Relaxed structures: TiSi

A uniaxial stress strained TiSi along [001]. Positive strain is tensile. The atoms and the rest of the lattice relaxed, so that the only stress is the imposed one.

TiSi (Pnma), +0.8% uniaxial strain along [001], relaxed in PBEsol (VASP):
{"group": "Pnma", "cell": {"a": 6.441, "b": 3.616, "c": 5.004}, "sites": [["Si", "4c", 0.0446, 0.25, 0.6458], ["Ti", "4c", 0.1749, 0.25, 0.1285]]}

TiSi (Pnma), +1.6% uniaxial strain along [001], relaxed in PBEsol (VASP):
{"group": "Pnma", "cell": {"a": 6.429, "b": 3.611, "c": 5.044}, "sites": [["Si", "4c", 0.045, 0.25, 0.6452], ["Ti", "4c", 0.1739, 0.25, 0.1277]]}

TiSi (Pnma), +2.4% uniaxial strain along [001], relaxed in PBEsol (VASP):
{"group": "Pnma", "cell": {"a": 6.418, "b": 3.606, "c": 5.084}, "sites": [["Si", "4c", 0.0453, 0.25, 0.6447], ["Ti", "4c", 0.1728, 0.25, 0.1268]]}

TiSi (Pnma), +2.4% uniaxial strain along [001], other dimensions held, relaxed in PBEsol (VASP):
{"group": "Pnma", "cell": {"a": 6.455, "b": 3.621, "c": 5.084}, "sites": [["Si", "4c", 0.0451, 0.25, 0.645], ["Ti", "4c", 0.1735, 0.25, 0.1273]]}
